Relaxed structures: SiGe

The crystal structure of SiGe was changed from R3 to wurtzite or zinc blende. The composition was held, and the atoms and the lattice relaxed within each structure's symmetry.

SiGe (R3), relaxed in PBE (GPAW):
{"group": "R3", "cell": {"a": 9.723, "c": 5.795}, "sites": [["Ge", "3a", 0, 0, 0.7108], ["Ge", "9b", 0.1071, 0.714, 0.4252], ["Si", "3a", 0, 0, 0.2813], ["Si", "9b", 0.0258, 0.2605, 0.244]]}
